AlIrAgCu (P3m1)

AlIrAgCu was modelled from RuIrAgCu (P3m1; itself made from RuIr by substitution) by replacing Ru by Al.

Method
Structure relaxed by PBEsol in a DFT program. Relaxed separately: the machine-learned potential PET-MAD-S 1.6.

Computing times, on virtual CPUs of a shared Intel Xeon (Granite Rapids) server
Method | k-points | One run
PBEsol | 17×17×5 | 86 s on 1 CPU
r2SCAN | 17×17×5 | 66 s on 1 CPU
PET-MAD-S 1.6 | n/a | under 1 s on 1 CPU
One run is the wall time to compute the 4-atom cell from scratch, at fixed geometry with those k-points, plus any analysis of its bands, orbitals and charges, which differs between methods.

The plasma energy is the unscreened one, from the bands' slopes on the Fermi surface, which was sampled on a fine grid of its own, and not on the k-mesh. It is not the plasmon's energy, which is shifted by transitions between bands. Among metals that have been measured, Drude fits to optical data mostly come within 10% of such values for simple and noble metals. They are up to about 40% lower for transition metals and their compounds, and lower still for strongly correlated ones. The mean over directions is a root mean square. Spin-orbit coupling can matter with Ir: in tests on metals with 5d elements, it lowered the plasma energy by 5% typically and 17% at most. The resistivity is only the part that phonons cause in a perfect, ordered crystal, by the Boltzmann equation with harmonic phonons and no thermal expansion. In tests, half of 39 compounds measured 1.2 to 2 times PBEsol's, in part from their defects. A third measured more, carbides often several times as much, and a few somewhat less. Spin-orbit coupling is left out, and can matter with Ir: in tests with Ta, W, Re, Ir and Pt, leaving it out put the resistivity 4 to 36% low. The mean over directions is the inverse of the mean conductivity, and is near a polycrystal's value.

Structure
The crystal is trigonal, P3m1 (No. 156), with a = 2.785 Å, c = 8.437 Å. Its sites are Cu 1b (1/3, 2/3, 0.233); Al 1a (0, 0, 0.003); Ag 1a (0, 0, 0.490); Ir 1b (1/3, 2/3, 0.774).

Stability
At 0 K, PBEsol finds no imaginary vibration in a supercell of 128 atoms.

Properties
Property | PBEsol | PET-MAD-S 1.6
Formation energy (eV/atom) | −0.114 | −0.140
Volume per atom (Å³) | 14.17 | 14.44
Resistivity from phonons at 300 K (mean over directions), in μΩ cm | 11.0 | n/a
Drude plasma energy (mean over directions), in eV | 6.19 | n/a

It has no band gap in PBEsol.